Monoclinic ZrPtAs2Br2 from first principles

ZrPtAs2Br2 was modelled from ZrPtP2Br2 (Pm; itself made from PtTe2 by substitution) by replacing P by As.

Method
The geometry is from rVV10 (420 eV cutoff) under symmetry constraints.

Computing times, on virtual CPUs of a shared Intel Xeon (Granite Rapids) server
Method | k-points | One run
rVV10 | 6×10×6 | 2.8 min on 2 CPUs
r2SCAN+rVV10 | 6×10×6 | 3.6 min on 2 CPUs
One run is the wall time to compute the 6-atom cell from scratch, at fixed geometry with those k-points, plus any analysis of its bands, orbitals and charges, which differs between methods.

An atom moved by 1.6 Å as the cell relaxed, so its bonds may not be those that it was built with. The cell's proportions changed by 92% as it relaxed. A machine-learned potential finds that this structure, once disturbed, distorts and gains at least 58 meV per atom. The density of states is a broadened average over interpolated bands, and can be 20% or more from the value at the Fermi level itself. The formation energy's elemental references include the Br2 molecule. The geometry comes from the rVV10 functional, which tends to make lattice constants too large, by up to about 3%.

Structure
data_ZrPtAs2Br2
_symmetry_space_group_name_H-M 'Pm'
_symmetry_Int_Tables_number 6
_cell_length_a 5.367
_cell_length_b 3.665
_cell_length_c 7.554
_cell_angle_alpha 90
_cell_angle_beta 104.68
_cell_angle_gamma 90
loop_
_atom_site_label
_atom_site_fract_x
_atom_site_fract_y
_atom_site_fract_z
As1 0.1748 0.5 0.1292
As2 0.0321 0 0.3218
Br1 0.2189 0 0.7893
Br2 0.6614 0.5 0.6431
Zr1 0.7671 0 0.9313
Pt1 0.6456 0.5 0.1854

Properties
Property | rVV10
Formation energy (eV/atom) | −0.743
Volume per atom (Å³) | 23.96
Density of states at E_F (states/eV per atom) | 0.26

It has no band gap in rVV10, and the states at the Fermi level are mainly Zr d, As p and Pt d.